Relaxed structures: LaCo5

In LaCo5, every Co atom was replaced by Cu, Pd or Pt. Each began in the structure of LaCo5, and the atoms and the lattice relaxed within its symmetry.

LaCo5 (P6/mmm), spin-polarized, unstable to distortion according to a learned potential, relaxed in rSCAN (VASP):
{"group": "P6/mmm", "cell": {"a": 5.128, "c": 3.836}, "sites": [["Co", "2c", "1/3", "2/3", 0], ["Co", "3g", 0, 0.5, 0.5], ["La", "1a", 0, 0, 0]]}

LaCu5 (P6/mmm), relaxed in rSCAN (VASP):
{"group": "P6/mmm", "cell": {"a": 5.145, "c": 4.077}, "sites": [["Cu", "2c", "1/3", "2/3", 0], ["Cu", "3g", 0, 0.5, 0.5], ["La", "1a", 0, 0, 0]]}

LaPd5 (P6/mmm), relaxed in PBEsol (GPAW):
{"group": "P6/mmm", "cell": {"a": 5.308, "c": 4.426}, "sites": [["La", "1a", 0, 0, 0], ["Pd", "2c", "1/3", "2/3", 0], ["Pd", "3g", 0, 0.5, 0.5]]}

LaPd5 (P6/mmm), relaxed in rSCAN (VASP):
{"group": "P6/mmm", "cell": {"a": 5.341, "c": 4.475}, "sites": [["La", "1a", 0, 0, 0], ["Pd", "2c", "1/3", "2/3", 0], ["Pd", "3g", 0, 0.5, 0.5]]}

LaPt5 (P6/mmm), relaxed in rSCAN (VASP):
{"group": "P6/mmm", "cell": {"a": 5.418, "c": 4.414}, "sites": [["La", "1a", 0, 0, 0], ["Pt", "2c", "1/3", "2/3", 0], ["Pt", "3g", 0, 0.5, 0.5]]}

LaPd5 (P6/mmm), held on the lattice of LaCo5, relaxed in PBEsol (GPAW):
{"group": "P6/mmm", "cell": {"a": 4.945, "c": 3.939}, "sites": [["La", "1a", 0, 0, 0], ["Pd", "2c", "1/3", "2/3", 0], ["Pd", "3g", 0, 0.5, 0.5]]}

LaPd5 (P6/mmm), held on the lattice of LaCo5, relaxed in rSCAN (VASP):
{"group": "P6/mmm", "cell": {"a": 5.128, "c": 3.836}, "sites": [["La", "1a", 0, 0, 0], ["Pd", "2c", "1/3", "2/3", 0], ["Pd", "3g", 0, 0.5, 0.5]]}
